Computed properties of Fe3PtNi4 (C2/m)

The starting structure is that of NiFe (P4/mmm), with 1/4 of the Fe replaced by Pt in one ordered arrangement.

Method
The geometry is from PBEsol (our DFT code, 420 eV cutoff) under symmetry constraints. Single-point runs followed with the hybrid HSE06 (our DFT code) and LDA+SOC (VASP). Values from the machine-learned potential PET-OMat-S follow a separate relaxation.

Computing times, on virtual CPUs of a shared AMD EPYC server
Method | k-points | One run
PBEsol (our DFT code) | 12×12×6 | 2.2 min on 2 CPUs
LDA+SOC (VASP) | 12×12×6 | not given
r2SCAN (VASP) | 12×12×6 | not given
TM (VASP) | 12×12×6 | not given
HSE06 (our DFT code) | 10×10×5 | 2.1 min on 16 CPUs
PET-OMat-S | n/a | under 1 s on 1 CPU
PBEsol+DMFT (w2dynamics) | 10×10×10 | not given
One run is the wall time to compute the 8-atom cell from scratch, at fixed geometry with those k-points, plus any analysis of its bands, orbitals and charges, which differs between methods. DMFT's k-points and times are for primitive cells, which can have fewer atoms, and one run covers its bands and all the iterations of its loop.

HSE06 tends to make a metal's bands too wide and its moments too large, so a GGA is often nearer to measurement. The density of states is a broadened average over interpolated bands, and can be 20% or more from the value at the Fermi level itself. Bulk Fe3PtNi4 was computed with parallel spins. At its relaxed geometry under PBEsol, the lower of two antiparallel starts ends about 20 meV per magnetic atom higher, and no other order was tried.

Properties
Property | Method and value
Formation energy (eV/atom) | PBEsol gives −0.088, PET-OMat-S gives −0.105
Spin moment per atom (μB) | PBEsol gives 1.39, HSE06 gives 1.59, LDA+SOC gives 1.32
Volume per atom (Å³) | PBEsol gives 11.39, PET-OMat-S gives 11.82
Bulk modulus (GPa) | PBEsol gives 220, PET-OMat-S gives 167
Density of states at E_F (states/eV per atom) | PBEsol gives 0.74, HSE06 gives 0.27, LDA+SOC gives 0.92
Shear modulus (GPa) | PBEsol gives 97, PET-OMat-S gives 81

It has no band gap in PBEsol, and the states at the Fermi level are mainly Ni d and Fe d. It has none in HSE06 either. The force field EAM disagrees on the shear modulus, giving 52 GPa. Dynamical mean-field theory (PBEsol+DMFT in w2dynamics; U = 6.6 eV and J = 0.82 eV on Fe d; U = 8.5 eV and J = 0.93 eV on Ni d) describes the paramagnet at 600 K. Such results depend on U and J. The paramagnet is a bad metal, in which d electrons of Fe scatter too strongly to form quasiparticles, so it has no mass enhancement. It has unscreened d moments of up to 2.3 μB.

Stability
At 0 K, PBEsol finds no imaginary vibration at the zone centre.

Structure
The crystal is monoclinic (C2/m). Its primitive cell in extended XYZ format, in Å:
8
Lattice="1.7888 -3.5821 -1.7777 1.7888 -3.5821 1.7777 -7.1573 0.0001 0" pbc="T T T"
Fe -3.521 -3.57 0
Fe -3.579 0 0
Fe -0.058 -3.594 0
Ni -5.314 -1.747 0
Ni -1.765 -5.356 0
Ni -1.815 -1.808 0
Ni 1.734 -5.417 0
Pt 0 0 0